InNbSe2Te2 (P2/m)

The starting structure is that of PtTe2 (P-3m1), with Pt replaced by equal parts of In and Nb and half of the Te replaced by Se in one ordered arrangement.

Method
The geometry is from PBE+D3(BJ) (VASP, 450 eV cutoff) under symmetry constraints. Single-point runs followed with r2SCAN (GPAW).

Computing times, on virtual CPUs of a shared server
Method | k-points | One run
PBE+D3(BJ) (VASP) | 6×10×6 | not given
r2SCAN (GPAW) | 6×10×6 | 2.8 min on 8 CPUs
One run is the wall time to compute the 6-atom cell from scratch, at fixed geometry with those k-points, plus any analysis of its bands, orbitals and charges, which differs between methods.

The density of states is a broadened average over interpolated bands, and can be 20% or more from the value at the Fermi level itself.

Structure
data_InNbSe2Te2
_symmetry_space_group_name_H-M 'P2/m'
_symmetry_Int_Tables_number 10
_cell_length_a 6.107
_cell_length_b 3.675
_cell_length_c 6.979
_cell_angle_alpha 90
_cell_angle_beta 92.49
_cell_angle_gamma 90
loop_
_atom_site_label
_atom_site_fract_x
_atom_site_fract_y
_atom_site_fract_z
Se1 0.242 0 0.7047
Nb1 0 0 0
In1 0 0.5 0.5
Te1 0.2996 0.5 0.1671

Stability
At 0 K, PBE+D3(BJ) finds no imaginary vibration at the zone centre.

Properties
Property | PBE+D3(BJ) | r2SCAN
Formation energy (eV/atom) | −0.365 | n/a
Bulk modulus (GPa) | 40 | n/a
Density of states within 0.4 eV of E_F (states/eV per atom) | 0.44 | 0.34
Shear modulus (GPa) | 21 | n/a